Computed properties of SnGe3Te4 (P3m1)

This crystal was modelled from GeTe (P3m1) by replacing 25% of the Ge by Sn in an ordered pattern.

How was it computed?
The DFT code relaxed the cell in r2SCAN+rVV10, with the DFT code's soft PAW datasets, plane waves to 500 eV, Gaussian smearing of 0.1 eV. A copy was also relaxed with rVV10.

Computing times, on virtual CPUs of a shared Intel Xeon server
Method | k-points | One run
r2SCAN+rVV10 | 8×5×5 | 3.8 min on 1 CPU
rVV10 | 8×5×5 | 4.1 min on 1 CPU
r2SCAN | 8×5×5 | 3 min on 1 CPU
HSE06 | 7×4×4 | 4.5 min on 6 CPUs
One run is the wall time to compute the 8-atom cell from scratch, at fixed geometry with those k-points, plus any analysis of its bands, orbitals and charges, which differs between methods.

The density of states is a broadened average over interpolated bands, and can be 20% or more from the value at the Fermi level itself.

Where are the atoms?
data_SnGe3Te4
_symmetry_space_group_name_H-M 'P3m1'
_symmetry_Int_Tables_number 156
_cell_length_a 8.004
_cell_length_b 8.004
_cell_length_c 4.629
_cell_angle_alpha 90
_cell_angle_beta 90
_cell_angle_gamma 120
loop_
_atom_site_label
_atom_site_fract_x
_atom_site_fract_y
_atom_site_fract_z
Sn1 0 0 0.9637
Ge1 0.0004 0.5002 0.0043
Te1 0.1708 0.3416 0.3355
Te2 0.6667 0.3333 0.3341

What does the calculation predict?
Formation energy (eV/atom): r2SCAN+rVV10 gives −0.022, rVV10 gives −0.080
Volume per atom (Å³): r2SCAN+rVV10 gives 32.11, rVV10 gives 33.36
Bulk modulus (GPa): rVV10 gives 21
Density of states within 0.4 eV of E_F (states/eV per atom): r2SCAN+rVV10 gives 0.12, rVV10 gives 0.13
Shear modulus (GPa): rVV10 gives 9

It has no band gap in r2SCAN+rVV10, and the states at the Fermi level are mainly Te p and Ge p.

What is known of its stability?
The polar vibrations of monochalcogenides of Ge, Sn or Pb are sensitive to the pseudopotential, the basis and, with a narrow gap or none, the k-mesh. Under one functional, two programs can differ on them by tens of cm⁻¹, and even on whether the cell is stable, so a difference between methods needn't come from the functional. At 0 K, r2SCAN+rVV10 finds no imaginary vibration at the zone centre. Its r2SCAN+rVV10 energy of mixing from GeTe and SnTe in the P3m1 structure is +7 meV/atom.